Relaxed structures: MgHf12Al3

One point defect at a time was put into MgHf12Al3: Hf vacancy (site 2 of 5); Hf interstitial; H interstitial. The perfect cell has 32 atoms. Its lattice was held, and the atoms relaxed.

MgHf12Al3 (P4/mmm), relaxed in r2SCAN:
{"group": "P4/mmm", "cell": {"a": 4.344, "c": 17.37}, "sites": [["Al", "1b", 0, 0, 0.5], ["Al", "2g", 0, 0, 0.2513], ["Hf", "1c", 0.5, 0.5, 0], ["Hf", "1d", 0.5, 0.5, 0.5], ["Hf", "2h", 0.5, 0.5, 0.253], ["Hf", "4i", 0, 0.5, 0.1296], ["Hf", "4i", 0, 0.5, 0.3763], ["Mg", "1a", 0, 0, 0]]}

MgHf12Al3 (P4/mmm), relaxed in PBEsol:
{"group": "P4/mmm", "cell": {"a": 4.306, "c": 17.212}, "sites": [["Al", "1b", 0, 0, 0.5], ["Al", "2g", 0, 0, 0.2512], ["Hf", "1c", 0.5, 0.5, 0], ["Hf", "1d", 0.5, 0.5, 0.5], ["Hf", "2h", 0.5, 0.5, 0.2528], ["Hf", "4i", 0, 0.5, 0.1293], ["Hf", "4i", 0, 0.5, 0.3762], ["Mg", "1a", 0, 0, 0]]}

A neutral Hf vacancy (site 2 of 5) in MgHf12Al3 (P4/mmm), 32-atom cell, relaxed in r2SCAN:
{"group": "I4/mmm", "cell": {"a": 6.143, "c": 34.741}, "sites": [["Al", "4c", 0, 0.5, 0], ["Al", "8g", 0, 0.5, 0.1219], ["Hf", "2a", 0, 0, 0], ["Hf", "4e", 0, 0, 0.1204], ["Hf", "4e", 0, 0, 0.2509], ["Hf", "4e", 0, 0, 0.378], ["Hf", "16m", 0.2489, 0.2489, 0.4405], ["Hf", "16m", 0.2495, 0.2495, 0.1843], ["Mg", "4d", 0, 0.5, 0.25]]}

A neutral Hf vacancy (site 2 of 5) in MgHf12Al3 (P4/mmm), 32-atom cell, relaxed in PBEsol:
{"group": "I4/mmm", "cell": {"a": 6.09, "c": 34.425}, "sites": [["Al", "4c", 0, 0.5, 0], ["Al", "8g", 0, 0.5, 0.122], ["Hf", "2a", 0, 0, 0], ["Hf", "4e", 0, 0, 0.1206], ["Hf", "4e", 0, 0, 0.2509], ["Hf", "4e", 0, 0, 0.3778], ["Hf", "16m", 0.2488, 0.2488, 0.4404], ["Hf", "16m", 0.2493, 0.2493, 0.1844], ["Mg", "4d", 0, 0.5, 0.25]]}

A neutral Hf interstitial in MgHf12Al3 (P4/mmm), 32-atom cell, relaxed in r2SCAN:
33
Lattice="-4.3438 4.3438 0 -4.3438 -4.3438 0 4.3438 0 17.3704" pbc="T T T"
Hf -4.313 -2.173 2.031
Hf -6.501 0.014 2.031
Hf -2.125 0.014 2.031
Hf -4.313 2.202 2.031
Al -4.313 0.014 4.024
Hf -2.141 -2.158 4.113
Hf -2.141 2.186 4.113
Hf 0.031 0.015 4.246
Hf -4.313 -1.928 6.228
Hf -6.254 0.014 6.227
Hf -2.371 0.014 6.227
Hf -4.313 1.954 6.226
Al 0.031 0.012 7.085
Hf -2.139 -2.155 8.553
Al -4.313 0.015 8.589
Hf -2.143 2.188 8.554
Al 0.029 0.017 9.381
Hf 0.03 -2.26 10.873
Hf -2.246 0.016 10.874
Hf 2.306 0.016 10.874
Hf 0.03 2.292 10.874
Al 0.03 0.016 12.908
Hf -2.142 -2.156 12.965
Al -4.314 0.016 13.005
Hf -2.142 2.188 12.965
Hf 0.03 -2.123 15.022
Hf -2.108 0.015 15.022
Hf 2.169 0.015 15.022
Hf 0.03 2.154 15.022
Hf -2.141 -2.157 17.184
Mg -4.313 0.015 17.196
Mg 0.031 0.015 17.215
Hf -2.141 2.187 17.183

A neutral Hf interstitial in MgHf12Al3 (P4/mmm), 32-atom cell, relaxed in PBEsol:
33
Lattice="-4.3061 4.3061 0 -4.3061 -4.3061 0 4.3061 0 17.2123" pbc="T T T"
Hf -4.276 -2.158 2.001
Hf -6.448 0.014 2.001
Hf -2.103 0.014 2.001
Hf -4.276 2.187 2.001
Al -4.275 0.014 3.973
Hf -2.123 -2.139 4.063
Hf -2.122 2.167 4.063
Hf 0.031 0.014 4.212
Hf -4.276 -1.919 6.158
Hf -6.208 0.014 6.157
Hf -2.342 0.014 6.158
Hf -4.275 1.947 6.157
Al 0.031 0.013 7.079
Hf -2.122 -2.138 8.473
Al -4.276 0.015 8.498
Hf -2.123 2.169 8.473
Al 0.029 0.017 9.365
Hf 0.03 -2.262 10.781
Hf -2.248 0.015 10.781
Hf 2.308 0.015 10.781
Hf 0.03 2.294 10.782
Hf -2.123 -2.138 12.844
Al 0.03 0.015 12.778
Hf -2.123 2.168 12.844
Al -4.276 0.015 12.907
Hf 0.03 -2.1 14.886
Hf -2.085 0.015 14.886
Hf 2.146 0.015 14.886
Hf 0.03 2.131 14.886
Hf -2.123 -2.138 17.027
Mg -4.276 0.015 17.028
Hf -2.123 2.168 17.027
Mg 0.03 0.015 17.062

A neutral H interstitial in MgHf12Al3 (P4/mmm), 32-atom cell, relaxed in r2SCAN:
{"group": "I4mm", "cell": {"a": 6.143, "c": 34.741}, "sites": [["Al", "4b", 0, 0.5, 0.1258], ["Al", "4b", 0, 0.5, 0.2502], ["Al", "4b", 0, 0.5, 0.3741], ["H", "2a", 0, 0, 0.0633], ["Hf", "2a", 0, 0, 0.0001], ["Hf", "2a", 0, 0, 0.1267], ["Hf", "2a", 0, 0, 0.2501], ["Hf", "2a", 0, 0, 0.3735], ["Hf", "2a", 0, 0, 0.4994], ["Hf", "2a", 0, 0, 0.6268], ["Hf", "2a", 0, 0, 0.7502], ["Hf", "2a", 0, 0, 0.8733], ["Hf", "8c", 0.248, 0.248, 0.5647], ["Hf", "8c", 0.2498, 0.2498, 0.6886], ["Hf", "8c", 0.2499, 0.2499, 0.3119], ["Hf", "8c", 0.25, 0.25, 0.4349], ["Mg", "4b", 0, 0.5, 0.4998]]}

A neutral H interstitial in MgHf12Al3 (P4/mmm), 32-atom cell, relaxed in PBEsol:
{"group": "I4mm", "cell": {"a": 6.09, "c": 34.425}, "sites": [["Al", "4b", 0, 0.5, 0.1257], ["Al", "4b", 0, 0.5, 0.2502], ["Al", "4b", 0, 0.5, 0.3742], ["H", "2a", 0, 0, 0.0631], ["Hf", "2a", 0, 0, 0.1267], ["Hf", "2a", 0, 0, 0.2501], ["Hf", "2a", 0, 0, 0.3735], ["Hf", "2a", 0, 0, 0.4995], ["Hf", "2a", 0, 0, 0.6267], ["Hf", "2a", 0, 0, 0.7502], ["Hf", "2a", 0, 0, 0.8734], ["Hf", "2a", 0, 0, 0.9999], ["Hf", "8c", 0.2477, 0.2477, 0.5646], ["Hf", "8c", 0.2499, 0.2499, 0.6886], ["Hf", "8c", 0.2499, 0.2499, 0.435], ["Hf", "8c", 0.25, 0.25, 0.3119], ["Mg", "4b", 0, 0.5, 0.4998]]}
